Relaxed structures: CoAl

In CoAl, every Al atom was replaced by Ti or Ge. Each began in the structure of CoAl, and the atoms and the lattice relaxed within its symmetry.

CoAl (P-3m1), spin-polarized, relaxed in PBEsol (GPAW):
{"group": "P-3m1", "cell": {"a": 2.665, "c": 12.498}, "sites": [["Al", "1a", 0, 0, 0], ["Al", "2d", "1/3", "2/3", 0.1935], ["Co", "1b", 0, 0, 0.5], ["Co", "2d", "1/3", "2/3", 0.6508]]}

CoTi (P-3m1), spin-polarized, unstable to distortion according to a learned potential, relaxed in PBEsol (GPAW):
{"group": "P-3m1", "cell": {"a": 2.682, "c": 12.788}, "sites": [["Co", "1b", 0, 0, 0.5], ["Co", "2d", "1/3", "2/3", 0.6473], ["Ti", "1a", 0, 0, 0], ["Ti", "2d", "1/3", "2/3", 0.1908]]}

CoGe (P-3m1), spin-polarized, unstable to distortion according to a learned potential, relaxed in PBEsol (GPAW):
{"group": "P-3m1", "cell": {"a": 2.72, "c": 12.893}, "sites": [["Co", "1b", 0, 0, 0.5], ["Co", "2d", "1/3", "2/3", 0.6448], ["Ge", "1a", 0, 0, 0], ["Ge", "2d", "1/3", "2/3", 0.2068]]}

CoTi (P-3m1), held on the lattice of CoAl, spin-polarized, relaxed in PBEsol (GPAW):
{"group": "P-3m1", "cell": {"a": 2.665, "c": 12.497}, "sites": [["Co", "1b", 0, 0, 0.5], ["Co", "2d", "1/3", "2/3", 0.6486], ["Ti", "1a", 0, 0, 0], ["Ti", "2d", "1/3", "2/3", 0.1897]]}
